Computed properties of Ga4Se4TeS (Pmm2)

Ga4Se4TeS was derived from Ga2Se2Te (I41md) by making a 2 + 2 superlattice of Te and S (001) planes.

How was it computed?
The geometry is from r2SCAN (VASP, 450 eV cutoff) under symmetry constraints. Values from the hybrid HSE06 (VASP) and PBEsol (GPAW) follow a separate relaxation.

Computing times, on virtual CPUs of a shared Intel Xeon server
Method | k-points | One run
r2SCAN (VASP) | 3×3×2 | not given
PBEsol (GPAW) | 3×3×2 | 2.4 min on 2 CPUs
HSE06 (VASP) | 2×2×1 | not given
B3LYP (VASP) | 2×2×1 | not given
One run is the wall time to compute the 20-atom cell from scratch, at fixed geometry with those k-points, plus any analysis of its bands, orbitals and charges, which differs between methods. Semilocal runs correct the energies, forces and stresses of HSE06 (VASP) for a coarse k-mesh, and a single run's time leaves them out.

Spin-orbit coupling is left out of the properties listed below, though the crystal holds Te. The formation energy's elemental references include the S8 molecule. Optical values are for the mean permittivity over polarisations, from direct transitions, broadened by 0.1 eV or more, and lack excitons, local fields and phonons. They have a k-mesh of their own (4×4×4), which can leave them a few per cent off. The onset of absorption is not the band gap. In tests on known crystals, it was typically 23% too low in PBEsol and 8% too low in r2SCAN. The HSE06 k-mesh is coarse, which can put its gap about 0.1 eV off.

Where are the atoms?
data_Ga4Se4TeS
_symmetry_space_group_name_H-M 'Pmm2'
_symmetry_Int_Tables_number 25
_cell_length_a 7.161
_cell_length_b 7.165
_cell_length_c 11.042
_cell_angle_alpha 90
_cell_angle_beta 90
_cell_angle_gamma 90
loop_
_atom_site_label
_atom_site_fract_x
_atom_site_fract_y
_atom_site_fract_z
Ga1 0.2647 0.5 0.4987
Ga2 0.2277 0 0.0048
Ga3 0.5 0.2375 0.7529
Ga4 0 0.2744 0.2503
Se1 0.2515 0 0.7859
Se2 0.2552 0.5 0.2794
Se3 0.5 0.2505 0.5337
Se4 0 0.2542 0.0314
S1 0.5 0.5 0.8641
Te1 0 0 0.3978
S2 0 0.5 0.6085
Te2 0.5 0 0.1537

What does the calculation predict?
Property | Method and value
Band gap (eV) | r2SCAN gives 2.11, HSE06 gives 2.66, PBEsol gives 1.64
Formation energy (eV/atom) | r2SCAN gives −0.655, HSE06 gives −0.665, PBEsol gives −0.518
Volume per atom (Å³) | r2SCAN gives 28.33, HSE06 gives 28.56, PBEsol gives 27.81
Onset of strong absorption (10 per μm), in eV | r2SCAN gives 3.00, PBEsol gives 2.56

In r2SCAN the valence edge is mainly Se p and Te p; the conduction edge is mainly Ga s and Se p.

What is known of its stability?
At 0 K, PBEsol finds no imaginary vibration at the zone centre.